Relaxed structures: InGaAs2

In InGaAs2, one As atom in 14 (next to 1 Ga and 3 In) was replaced by Si or Sn. All runs used one cell of 28 atoms, in which the atoms and the lattice relaxed.

Si substituting for As (next to 1 Ga and 3 In) in InGaAs2 (R3m), 1 in 14, relaxed in PBEsol (GPAW):
{"group": "R3", "cell": {"a": 10.962, "c": 20.539}, "sites": [["As", "3a", 0, 0, 0.5761], ["As", "9b", 0.0475, 0.8084, 0.7332], ["As", "9b", 0.0477, 0.8085, 0.2422], ["As", "9b", 0.1429, 0.4292, 0.575], ["As", "9b", 0.1446, 0.4279, 0.0661], ["Ga", "3a", 0, 0, 0.9486], ["Ga", "9b", 0.0491, 0.81, 0.6134], ["Ga", "9b", 0.1429, 0.4288, 0.9461], ["In", "3a", 0, 0, 0.4482], ["In", "9b", 0.0459, 0.8151, 0.1142], ["In", "9b", 0.1415, 0.4272, 0.4472], ["Si", "3a", 0, 0, 0.065]]}

Sn substituting for As (next to 1 Ga and 3 In) in InGaAs2 (R3m), 1 in 14, relaxed in PBEsol (GPAW):
{"group": "R3", "cell": {"a": 11.02, "c": 20.717}, "sites": [["As", "3a", 0, 0, 0.2903], ["As", "9b", 0.0461, 0.8097, 0.4479], ["As", "9b", 0.0491, 0.8078, 0.9584], ["As", "9b", 0.1413, 0.4266, 0.2875], ["As", "9b", 0.1452, 0.4299, 0.7796], ["Ga", "3a", 0, 0, 0.6551], ["Ga", "9b", 0.0496, 0.8112, 0.3286], ["Ga", "9b", 0.1433, 0.4277, 0.6601], ["In", "3a", 0, 0, 0.1624], ["In", "9b", 0.0491, 0.8039, 0.8319], ["In", "9b", 0.1392, 0.4261, 0.1606], ["Sn", "3a", 0, 0, 0.7784]]}
